Relaxed structures: Cd2Hg3S2Te3

In Cd2Hg3S2Te3, every Hg atom was replaced by Be, Mg or Pb. Each began in the structure of Cd2Hg3S2Te3, and the atoms and the lattice relaxed within its symmetry.

Cd2Hg3S2Te3 (R3m), relaxed in r2SCAN+rVV10 (our DFT code):
{"group": "R3m", "cell": {"a": 4.429, "c": 54.24}, "sites": [["Cd", "3a", 0, 0, 0.6003], ["Cd", "3a", 0, 0, 0.9919], ["Hg", "3a", 0, 0, 0.2082], ["Hg", "3a", 0, 0, 0.3968], ["Hg", "3a", 0, 0, 0.8022], ["S", "3a", 0, 0, 0.5535], ["S", "3a", 0, 0, 0.9453], ["Te", "3a", 0, 0, 0.1558], ["Te", "3a", 0, 0, 0.3453], ["Te", "3a", 0, 0, 0.7507]]}

Cd2Hg3S2Te3 (R3m), relaxed in LDA (CP2K):
{"group": "R3m", "cell": {"a": 4.389, "c": 53.797}, "sites": [["Cd", "3a", 0, 0, 0.6002], ["Cd", "3a", 0, 0, 0.9919], ["Hg", "3a", 0, 0, 0.2082], ["Hg", "3a", 0, 0, 0.3967], ["Hg", "3a", 0, 0, 0.8022], ["S", "3a", 0, 0, 0.5534], ["S", "3a", 0, 0, 0.9454], ["Te", "3a", 0, 0, 0.1559], ["Te", "3a", 0, 0, 0.3453], ["Te", "3a", 0, 0, 0.7506]]}

Cd2Be3S2Te3 (R3m), unstable to distortion according to a learned potential, relaxed in PBEsol (our DFT code):
{"group": "R3m", "cell": {"a": 3.995, "c": 50.221}, "sites": [["Be", "3a", 0, 0, 0.1975], ["Be", "3a", 0, 0, 0.5949], ["Be", "3a", 0, 0, 0.8001], ["Cd", "3a", 0, 0, 0.0044], ["Cd", "3a", 0, 0, 0.4061], ["S", "3a", 0, 0, 0.0536], ["S", "3a", 0, 0, 0.4563], ["Te", "3a", 0, 0, 0.2458], ["Te", "3a", 0, 0, 0.6428], ["Te", "3a", 0, 0, 0.8483]]}

Cd2Be3S2Te3 (R3m), unstable to distortion according to a learned potential, relaxed in r2SCAN+rVV10 (our DFT code):
{"group": "R3m", "cell": {"a": 4.014, "c": 50.529}, "sites": [["Be", "3a", 0, 0, 0.1976], ["Be", "3a", 0, 0, 0.595], ["Be", "3a", 0, 0, 0.8003], ["Cd", "3a", 0, 0, 0.0044], ["Cd", "3a", 0, 0, 0.4061], ["S", "3a", 0, 0, 0.0536], ["S", "3a", 0, 0, 0.4562], ["Te", "3a", 0, 0, 0.2458], ["Te", "3a", 0, 0, 0.6428], ["Te", "3a", 0, 0, 0.8483]]}

Cd2Mg3S2Te3 (R3m), relaxed in PBEsol (our DFT code):
{"group": "R3m", "cell": {"a": 4.351, "c": 53.829}, "sites": [["Cd", "3a", 0, 0, 0.0082], ["Cd", "3a", 0, 0, 0.401], ["Mg", "3a", 0, 0, 0.1971], ["Mg", "3a", 0, 0, 0.6021], ["Mg", "3a", 0, 0, 0.7921], ["S", "3a", 0, 0, 0.0549], ["S", "3a", 0, 0, 0.4481], ["Te", "3a", 0, 0, 0.2488], ["Te", "3a", 0, 0, 0.6538], ["Te", "3a", 0, 0, 0.8438]]}

Cd2Mg3S2Te3 (R3m), relaxed in r2SCAN+rVV10 (our DFT code):
{"group": "R3m", "cell": {"a": 4.362, "c": 53.887}, "sites": [["Cd", "3a", 0, 0, 0.008], ["Cd", "3a", 0, 0, 0.401], ["Mg", "3a", 0, 0, 0.1972], ["Mg", "3a", 0, 0, 0.6018], ["Mg", "3a", 0, 0, 0.7924], ["S", "3a", 0, 0, 0.0549], ["S", "3a", 0, 0, 0.4483], ["Te", "3a", 0, 0, 0.2488], ["Te", "3a", 0, 0, 0.6534], ["Te", "3a", 0, 0, 0.8441]]}

Cd2Pb3S2Te3 (R3m), unstable to distortion according to a learned potential, relaxed in PBEsol (our DFT code):
{"group": "R3m", "cell": {"a": 4.387, "c": 63.725}, "sites": [["Cd", "3a", 0, 0, 0.0135], ["Cd", "3a", 0, 0, 0.3954], ["Pb", "3a", 0, 0, 0.1991], ["Pb", "3a", 0, 0, 0.6105], ["Pb", "3a", 0, 0, 0.7876], ["S", "3a", 0, 0, 0.054], ["S", "3a", 0, 0, 0.4364], ["Te", "3a", 0, 0, 0.2509], ["Te", "3a", 0, 0, 0.6631], ["Te", "3a", 0, 0, 0.8394]]}

Cd2Pb3S2Te3 (R3m), unstable to distortion according to a learned potential, relaxed in r2SCAN+rVV10 (our DFT code):
{"group": "R3m", "cell": {"a": 4.396, "c": 64.322}, "sites": [["Cd", "3a", 0, 0, 0.6049], ["Cd", "3a", 0, 0, 0.9862], ["Pb", "3a", 0, 0, 0.2127], ["Pb", "3a", 0, 0, 0.3894], ["Pb", "3a", 0, 0, 0.8011], ["S", "3a", 0, 0, 0.5639], ["S", "3a", 0, 0, 0.9458], ["Te", "3a", 0, 0, 0.1606], ["Te", "3a", 0, 0, 0.3366], ["Te", "3a", 0, 0, 0.7489]]}

Cd2Pb3S2Te3 (R3m), unstable to distortion according to a learned potential, relaxed in LDA (CP2K):
{"group": "R3m", "cell": {"a": 4.282, "c": 64.639}, "sites": [["Cd", "3a", 0, 0, 0.6034], ["Cd", "3a", 0, 0, 0.9856], ["Pb", "3a", 0, 0, 0.2121], ["Pb", "3a", 0, 0, 0.3904], ["Pb", "3a", 0, 0, 0.8015], ["S", "3a", 0, 0, 0.5634], ["S", "3a", 0, 0, 0.9461], ["Te", "3a", 0, 0, 0.1606], ["Te", "3a", 0, 0, 0.3374], ["Te", "3a", 0, 0, 0.7494]]}

Cd2Pb3S2Te3 (R3m), held on the lattice of Cd2Hg3S2Te3, relaxed in r2SCAN (our DFT code):
{"group": "R3m", "cell": {"a": 4.459, "c": 54.567}, "sites": [["Cd", "3a", 0, 0, 0.0171], ["Cd", "3a", 0, 0, 0.4015], ["Pb", "3a", 0, 0, 0.19], ["Pb", "3a", 0, 0, 0.6094], ["Pb", "3a", 0, 0, 0.7722], ["S", "3a", 0, 0, 0.0635], ["S", "3a", 0, 0, 0.452], ["Te", "3a", 0, 0, 0.2476], ["Te", "3a", 0, 0, 0.6677], ["Te", "3a", 0, 0, 0.8291]]}

Cd2Pb3S2Te3 (R3m), held on the lattice of Cd2Hg3S2Te3, relaxed in PBEsol (our DFT code):
{"group": "R3m", "cell": {"a": 4.415, "c": 54.085}, "sites": [["Cd", "3a", 0, 0, 0.0176], ["Cd", "3a", 0, 0, 0.4013], ["Pb", "3a", 0, 0, 0.1898], ["Pb", "3a", 0, 0, 0.6094], ["Pb", "3a", 0, 0, 0.7711], ["S", "3a", 0, 0, 0.0642], ["S", "3a", 0, 0, 0.4534], ["Te", "3a", 0, 0, 0.2472], ["Te", "3a", 0, 0, 0.6675], ["Te", "3a", 0, 0, 0.8284]]}

Cd2Pb3S2Te3 (R3m), held on the lattice of Cd2Hg3S2Te3, relaxed in r2SCAN+rVV10 (our DFT code):
{"group": "R3m", "cell": {"a": 4.429, "c": 54.238}, "sites": [["Cd", "3a", 0, 0, 0.5989], ["Cd", "3a", 0, 0, 0.9826], ["Pb", "3a", 0, 0, 0.2284], ["Pb", "3a", 0, 0, 0.3904], ["Pb", "3a", 0, 0, 0.81], ["S", "3a", 0, 0, 0.5475], ["S", "3a", 0, 0, 0.9361], ["Te", "3a", 0, 0, 0.1713], ["Te", "3a", 0, 0, 0.3322], ["Te", "3a", 0, 0, 0.7525]]}
